Relaxed structures: Ti3AgTe6

Films of Ti3AgTe6 with (11-20) faces were cut to different thicknesses. Each has the bulk's composition, and bare surfaces. Indices refer to the conventional cell of the ordered crystal (R-3). The in-plane lattice was held at the bulk's, and all atoms relaxed.

The (11-20) surface of Ti3AgTe6 (R-3), 6.6 Å film, relaxed in PBEsol:
20
Lattice="10.1621 0 0 -1.7106 7.5762 0 0 0 18.6166" pbc="T T F"
Te 1.465 4.07 6.402
Te 4.373 6.492 6.408
Te 9.056 1.162 6.64
Ag 4.004 3.996 7.777
Ti 6.724 1.102 7.926
Ti -0.743 3.439 7.88
Ti 2.212 6.186 7.928
Te -0.553 6.239 8.355
Te 3.904 1.289 8.503
Te 6.775 3.837 8.462
Te 0.322 2.499 10.114
Te 5.902 7.527 10.154
Te 3.068 5.125 10.262
Ti 4.969 0.349 10.736
Ti 7.664 2.686 10.691
Ti 0.303 5.178 10.689
Ag -1.489 7.368 10.84
Te 5.332 2.626 11.976
Te 8.304 4.873 12.209
Te 1.05 7.294 12.215

The (11-20) surface of Ti3AgTe6 (R-3), 9.8 Å film, relaxed in PBEsol:
30
Lattice="10.1621 0 0 -1.7106 7.5762 0 0 0 21.893" pbc="T T F"
Te 8.793 1.501 6.356
Te 1.511 4.017 6.407
Te 4.319 6.49 6.394
Ag 4.106 3.898 7.665
Ti 6.614 1.145 7.839
Ti -0.76 3.61 7.854
Ti 2.141 6.147 7.955
Te -0.532 6.265 8.608
Te 3.945 1.206 8.673
Te 6.813 3.79 8.702
Te 5.894 7.401 9.848
Te 0.437 2.56 9.895
Te 3.125 4.975 10.116
Ag 0 0 10.946
Ti 5.081 0 10.946
Ti 7.953 2.436 10.885
Ti 0.499 5.14 11.008
Te 5.326 2.601 11.777
Te 2.557 0.175 12.045
Te 8.015 5.016 11.998
Te 1.639 3.786 13.191
Te 4.507 6.37 13.22
Te 8.984 1.311 13.285
Ti 6.31 1.43 13.938
Ti 9.211 3.967 14.038
Ti 1.837 6.431 14.054
Ag 4.346 3.678 14.228
Te 4.133 1.086 15.499
Te 6.94 3.56 15.486
Te -0.341 6.075 15.537

The (11-20) surface of Ti3AgTe6 (R-3), 13.1 Å film, relaxed in PBEsol:
40
Lattice="10.1621 0 0 -1.7106 7.5762 0 0 0 25.1694" pbc="T T F"
Te 8.793 1.448 6.391
Te 1.441 4.103 6.39
Te 4.353 6.491 6.413
Ag 4.048 3.891 7.65
Ti 6.595 1.161 7.887
Ti 9.352 3.56 7.86
Ti 2.19 6.194 7.955
Te -0.51 6.238 8.532
Te 3.939 1.233 8.716
Te 6.784 3.79 8.734
Te 0.4 2.529 9.9
Te 5.916 7.435 9.883
Te 3.132 5 10.111
Ag -1.582 7.455 10.819
Ti 5.106 0.045 11.034
Ti 7.918 2.446 10.989
Ti 0.477 5.125 11.002
Te 5.355 2.574 11.975
Te 2.622 0.073 12.111
Te 8.065 4.968 12.054
Te 1.604 3.715 13.059
Te 4.612 6.397 13.115
Te 9.033 1.214 13.194
Ti 9.281 3.743 14.136
Ti 6.47 1.342 14.18
Ti 2.038 6.239 14.167
Ag 4.097 3.909 14.351
Te -0.617 6.364 15.058
Te 3.825 1.26 15.27
Te 6.761 3.93 15.287
Te 5.893 7.575 16.436
Te 0.287 2.555 16.454
Te 3.026 5.126 16.638
Ti 0.325 5.17 17.214
Ti 5.035 0.229 17.309
Ti 7.793 2.627 17.282
Ag -1.533 7.474 17.519
Te 5.594 2.34 18.778
Te 8.324 4.874 18.756
Te 1.074 7.261 18.779
